Relaxed structures: ZrTi4N5

In ZrTi4N5, one Ti atom in 12 (site 2 of 2) was replaced by Mo, Sn or Pb. All runs used one cell of 30 atoms, in which the atoms and the lattice relaxed.

Mo substituting for Ti (site 2 of 2) in ZrTi4N5 (C2/m), 1 in 12, relaxed in r2SCAN:
30
Lattice="5.0589 -4.5846 0.0014 5.0589 4.5846 0.0014 -3.6774 0 6.5171" pbc="T T T"
N 0.045 0 0.072
Ti 3.709 -3.097 0.558
Ti 3.624 0 0.603
Ti 3.709 3.097 0.558
N 7.359 0 1.243
N 2.302 -1.537 1.258
N 2.302 1.537 1.258
Ti 5.957 -1.548 1.859
Ti 5.957 1.548 1.859
Ti 0.913 0 1.979
N 4.71 0 2.524
N 4.666 -3.059 2.573
N 4.666 3.059 2.573
Zr 3.263 -1.505 3.265
Zr 8.257 0 3.279
Zr 3.263 1.505 3.265
N 1.784 -3.022 3.929
N 1.76 0 3.946
N 1.784 3.022 3.929
Ti 0.505 -1.552 4.632
Ti 0.505 1.552 4.632
Mo 5.489 0 4.651
N 4.098 -1.595 5.297
N -0.908 0 5.254
N 4.098 1.595 5.297
Ti 2.726 -3.092 5.924
Ti 2.749 0 5.884
Ti 2.726 3.092 5.924
N 1.375 -1.524 6.517
N 1.375 1.524 6.517

Mo substituting for Ti (site 2 of 2) in ZrTi4N5 (C2/m), 1 in 12, relaxed in PBEsol:
30
Lattice="5.0234 -4.5511 0.0003 5.0234 4.5511 0.0003 -3.653 0 6.4691" pbc="T T T"
N 0.034 0 0.058
Ti 3.681 -3.061 0.573
Ti 3.619 0 0.603
Ti 3.681 3.061 0.573
N 2.285 -1.527 1.241
N 7.305 0 1.23
N 2.285 1.527 1.241
Ti 5.921 -1.534 1.859
Ti 0.914 0 1.945
Ti 5.921 1.534 1.859
N 4.676 0 2.514
N 4.64 -3.036 2.552
N 4.64 3.036 2.552
Zr 3.228 -1.497 3.239
Zr 8.206 0 3.245
Zr 3.228 1.497 3.239
N 1.763 -3.004 3.9
N 1.741 0 3.919
N 1.763 3.004 3.9
Ti 0.484 -1.533 4.589
Mo 5.46 0 4.602
Ti 0.484 1.533 4.589
N -0.904 0 5.222
N 4.075 -1.568 5.257
N 4.075 1.568 5.257
Ti 2.724 0 5.843
Ti 2.708 -3.064 5.871
Ti 2.708 3.064 5.871
N 1.367 -1.514 6.467
N 1.367 1.514 6.467

Sn substituting for Ti (site 2 of 2) in ZrTi4N5 (C2/m), 1 in 12, relaxed in r2SCAN:
30
Lattice="5.0931 -4.6038 0.0033 5.0931 4.6038 0.0033 -3.6998 0 6.5679" pbc="T T T"
N 0.004 0 0.01
Ti 3.721 0 0.58
Ti 3.707 -3.012 0.658
Ti 3.707 3.012 0.658
N 2.309 -1.517 1.271
N 7.403 0 1.264
N 2.309 1.517 1.271
Ti 5.989 -1.573 1.857
Ti 5.989 1.573 1.857
Ti 0.905 0 1.957
N 4.717 -3.065 2.604
N 4.71 0 2.579
N 4.717 3.065 2.604
Zr 3.222 -1.548 3.246
Zr -1.812 0 3.243
Zr 3.222 1.548 3.246
N 1.787 -3.055 3.976
N 1.814 0 3.983
N 1.787 3.055 3.976
Sn 5.559 0 4.636
Ti 0.5 -1.452 4.673
Ti 0.5 1.452 4.673
N 4.168 -1.534 5.308
N -0.938 0 5.297
N 4.168 1.534 5.308
Ti 2.815 -3.057 6.018
Ti 2.699 0 6.007
Ti 2.815 3.057 6.018
N 1.383 -1.548 6.558
N 1.383 1.548 6.558

Sn substituting for Ti (site 2 of 2) in ZrTi4N5 (C2/m), 1 in 12, relaxed in PBEsol:
30
Lattice="5.0584 -4.5746 0.0004 5.0584 4.5746 0.0004 -3.6783 0 6.5256" pbc="T T T"
N 0.006 0 0.024
Ti 3.69 0 0.577
Ti 3.681 -3 0.661
Ti 3.681 3 0.661
N 7.352 0 1.245
N 2.293 -1.504 1.256
N 2.293 1.504 1.256
Ti 5.962 -1.558 1.844
Ti 5.962 1.558 1.844
Ti 0.908 0 1.957
N 4.681 0 2.54
N 4.691 -3.045 2.583
N 4.691 3.045 2.583
Zr 3.205 -1.536 3.223
Zr -1.803 0 3.227
Zr 3.205 1.536 3.223
N 1.772 -3.028 3.946
N 1.772 3.028 3.946
N 1.797 0 3.956
Ti 0.483 -1.443 4.63
Sn 5.514 0 4.603
Ti 0.483 1.443 4.63
N 4.129 -1.534 5.281
N -0.938 0 5.266
N 4.129 1.534 5.281
Ti 2.786 -3.042 5.969
Ti 2.674 0 5.953
Ti 2.786 3.042 5.969
N 1.368 -1.538 6.513
N 1.368 1.538 6.513

Pb substituting for Ti (site 2 of 2) in ZrTi4N5 (C2/m), 1 in 12, relaxed in r2SCAN:
30
Lattice="5.1024 -4.6526 -0.0199 5.1024 4.6526 -0.0199 -3.7365 0 6.6653" pbc="T T T"
N 0.008 0 0.135
Ti 3.709 0 0.539
Ti 3.717 -3.05 0.647
Ti 3.717 3.05 0.647
N 7.412 0 1.238
N 2.313 -1.526 1.293
N 2.313 1.526 1.293
Ti 5.994 -1.577 1.828
Ti 5.994 1.577 1.828
Ti 0.897 0 2.039
N 4.696 0 2.334
N 4.708 -3.092 2.619
N 4.708 3.092 2.619
Zr 3.266 -1.536 3.284
Zr -1.847 0 3.316
Zr 3.266 1.536 3.284
N 1.864 -2.999 3.963
N 1.822 0 4.035
N 1.864 2.999 3.963
Pb 5.485 0 4.647
Ti 0.511 -1.479 4.716
Ti 0.511 1.479 4.716
N -0.962 0 5.352
N 4.054 -1.745 5.466
N 4.054 1.745 5.466
Ti 2.754 -3.122 6.094
Ti 2.663 0 6.052
Ti 2.754 3.122 6.094
N 1.351 -1.565 6.626
N 1.351 1.565 6.626

Pb substituting for Ti (site 2 of 2) in ZrTi4N5 (C2/m), 1 in 12, relaxed in PBEsol:
30
Lattice="5.0653 -4.6186 -0.0201 5.0653 4.6186 -0.0201 -3.7099 0 6.6141" pbc="T T T"
N 0.004 0 0.138
Ti 3.676 0 0.539
Ti 3.687 -3.029 0.651
Ti 3.687 3.029 0.651
N 7.358 0 1.223
N 2.296 -1.511 1.277
N 2.296 1.511 1.277
Ti 5.964 -1.565 1.821
Ti 5.964 1.565 1.821
Ti 0.903 0 2.028
N 4.674 0 2.328
N 4.682 -3.07 2.598
N 4.682 3.07 2.598
Zr 3.245 -1.523 3.256
Zr -1.833 0 3.286
Zr 3.245 1.523 3.256
N 1.838 -2.976 3.932
N 1.838 2.976 3.932
N 1.807 0 4.005
Pb 5.446 0 4.614
Ti 0.489 -1.462 4.671
Ti 0.489 1.462 4.671
N -0.962 0 5.315
N 4.027 -1.721 5.418
N 4.027 1.721 5.418
Ti 2.731 -3.108 6.041
Ti 2.646 0 5.998
Ti 2.731 3.108 6.041
N 1.341 -1.552 6.574
N 1.341 1.552 6.574
